Relaxed structures: Na6SbPTe8

In Na6SbPTe8, every Na atom was replaced by Li, K or Rb. Each began in the structure of Na6SbPTe8, and the atoms and the lattice relaxed within its symmetry.

Na6SbPTe8 (Amm2), relaxed in PBE (VASP):
{"group": "Amm2", "cell": {"a": 11.377, "b": 11.291, "c": 7.986}, "sites": [["Na", "2a", 0, 0, 0.5128], ["Na", "2b", 0.5, 0, 0.987], ["Na", "8f", 0.2533, 0.2441, 0.9967], ["P", "2a", 0, 0, 0.0126], ["Sb", "2b", 0.5, 0, 0.4927], ["Te", "4c", 0.1783, 0, 0.1944], ["Te", "4c", 0.2984, 0, 0.6886], ["Te", "4d", 0, 0.1813, 0.8329], ["Te", "4e", 0.5, 0.1976, 0.2882]]}

Li6SbPTe8 (Amm2), unstable to distortion according to a learned potential, relaxed in PBE (VASP):
{"group": "Amm2", "cell": {"a": 11.237, "b": 12.112, "c": 6.883}, "sites": [["Li", "2a", 0, 0, 0.4601], ["Li", "2b", 0.5, 0, 0.0315], ["Li", "8f", 0.2671, 0.1724, 0.9975], ["P", "2a", 0, 0, 0.9858], ["Sb", "2b", 0.5, 0, 0.5269], ["Te", "4c", 0.1733, 0, 0.7595], ["Te", "4c", 0.3023, 0, 0.2835], ["Te", "4d", 0, 0.1724, 0.1828], ["Te", "4e", 0.5, 0.1846, 0.7769]]}

K6SbPTe8 (Amm2), relaxed in PBE (VASP):
{"group": "Amm2", "cell": {"a": 12.281, "b": 12.057, "c": 8.608}, "sites": [["K", "2a", 0, 0, 0.5122], ["K", "2b", 0.5, 0, 0.9908], ["K", "8f", 0.2526, 0.2452, 0.9936], ["P", "2a", 0, 0, 0.0121], ["Sb", "2b", 0.5, 0, 0.4939], ["Te", "4c", 0.1663, 0, 0.1799], ["Te", "4c", 0.3141, 0, 0.6781], ["Te", "4d", 0, 0.169, 0.8442], ["Te", "4e", 0.5, 0.1867, 0.3061]]}

Rb6SbPTe8 (Amm2), relaxed in PBE (VASP):
{"group": "Amm2", "cell": {"a": 13.442, "b": 11.816, "c": 8.996}, "sites": [["P", "2a", 0, 0, 0.0243], ["Rb", "2a", 0, 0, 0.5232], ["Rb", "2b", 0.5, 0, 0.0009], ["Rb", "8f", 0.2505, 0.2456, 0.9621], ["Sb", "2b", 0.5, 0, 0.5051], ["Te", "4c", 0.1539, 0, 0.1822], ["Te", "4c", 0.3284, 0, 0.6785], ["Te", "4d", 0, 0.171, 0.8631], ["Te", "4e", 0.5, 0.1887, 0.3252]]}
